Crystal record: K3NiF5 (P4/mbm)

The starting structure is that of CsRb2PdF5 (P4/mbm), with Pd replaced by Ni, Rb replaced by K, and Cs replaced by K.

VASP relaxed the atoms and the lattice in PBE+U, with PBE PAW potentials (F, K_sv, Ni_pv), a 520 eV cutoff, Gaussian smearing of 0.05 eV, U = 6.2 eV on Ni d and 3×3×4 k-points along the computed cell's own vectors. r2SCAN was run once at that geometry, with no U, from the same starting spins. The spins are collinear and spin–orbit coupling is left out, so no moment has an orbital part. An atom's moment is the part within a sphere round it, so the atoms' moments needn't add up to the cell's. In a test, such moments on V to Ni lay typically 0.2 to 0.4 μB from measured ordered moments. In a test, a search of spin orders like the one below ended with antiparallel spins for three in four known antiferromagnets, and with parallel ones for seven in eight ferromagnets.

Computing times, on virtual CPUs of a shared Intel Xeon server
Method | k-points | Work | Runs | Total CPU time
PBE+U (VASP) | 3×3×4 | 1 cell of 18 atoms, relaxed | 3 | 54 min
r2SCAN (VASP) | 3×3×4 | 1 cell of 18 atoms, fixed geometry | 1 | 6.4 h
A total includes any relaxation, mostly from another method's geometry, and further runs for band edges, spin states, other properties or references, whose cells and meshes can differ.

A machine-learned potential finds that the relaxed structure, once disturbed, distorts and gains about 32 meV per atom or more. The PBE+U formation energy is against the pure elements, each relaxed by the same method but with no U on Ni. It includes the fitted corrections of Wang et al. (2021) that the Materials Project uses: −0.462 eV for each F and −2.541 eV for each Ni. In a test on known compounds, such values lay typically 0.05 eV per atom from measured enthalpies, and over 0.18 in one case of ten. It doesn't show whether the crystal is stable against other compounds.

The crystal is tetragonal (P4/mbm). Its 18-atom cell in JSON:
{"lattice_angstrom": [[7.1384, 0.0, 0.0], [0.0, 7.1384, 0.0], [0.0, 0.0, 6.2978]], "species": ["F", "F", "F", "F", "F", "F", "F", "F", "F", "F", "K", "K", "K", "K", "K", "K", "Ni", "Ni"], "fractional": [[0.1338, 0.6338, 0.7898], [0.8662, 0.3662, 0.7898], [0.3662, 0.1338, 0.7898], [0.6338, 0.8662, 0.7898], [0.1338, 0.6338, 0.2102], [0.6338, 0.8662, 0.2102], [0.3662, 0.1338, 0.2102], [0.8662, 0.3662, 0.2102], [0.0, 0.0, 0.5], [0.5, 0.5, 0.5], [0.1761, 0.3239, 0.5], [0.6761, 0.1761, 0.5], [0.8239, 0.6761, 0.5], [0.3239, 0.8239, 0.5], [0.5, 0.5, 0.0], [0.0, 0.0, 0.0], [0.0, 0.5, 0.0], [0.5, 0.0, 0.0]]}

Spin moments in μB, in the same order of atoms:
PBE+U: 0.06 0.06 0.06 0.06 0.06 0.06 0.06 0.06 0.00 0.00 0.00 0.00 0.00 0.00 0.00 0.00 1.78 1.78
r2SCAN: 0.04 0.04 0.04 0.04 0.04 0.04 0.04 0.04 0.00 0.00 0.00 0.00 0.00 0.00 0.00 0.00 1.72 1.72

Net spin moment of the 18-atom cell: PBE+U gives 4.00 μB, r2SCAN gives 4.00 μB
Formation energy: PBE+U gives −2.613 eV/atom
Volume: PBE+U gives 17.83 Å³ per atom

In PBE+U the state given has parallel spins, and a gap at the computed k-points. Its spins started with sizes of 3 μB on Ni. The crystal was first relaxed from a start with parallel spins, and one other pattern of signs was then tried at that geometry. The first state is the one given. The other had antiparallel spins that cancel, and lay within 1 meV per atom of Ni of it, above or below. So small a difference leaves the true order open. The relaxation kept the symmetry of the atoms and their starting spins. Any distortions of under 0.02 Å were then averaged out.